Relaxed structures: Sn2GeSi

In Sn2GeSi at 4.5 GPa, every Ge atom was replaced by C or Pb. Each began in the structure of Sn2GeSi, and the atoms and the lattice relaxed at 4.5 GPa within its symmetry.

Sn2CSi (P3m1), at 4.5 GPa, relaxed in PBE (Quantum ESPRESSO):
{"group": "P3m1", "cell": {"a": 3.835, "c": 6.522}, "sites": [["C", "1c", "2/3", "1/3", 0.562], ["Si", "1a", 0, 0, 0.0716], ["Sn", "1a", 0, 0, 0.467], ["Sn", "1c", "2/3", "1/3", 0.8994]]}

Sn2PbSi (P3m1), at 4.5 GPa, relaxed in PBE (Quantum ESPRESSO):
{"group": "P3m1", "cell": {"a": 4.366, "c": 7.416}, "sites": [["Pb", "1c", "2/3", "1/3", 0.5732], ["Si", "1a", 0, 0, 0.0604], ["Sn", "1a", 0, 0, 0.4067], ["Sn", "1c", "2/3", "1/3", 0.9597]]}
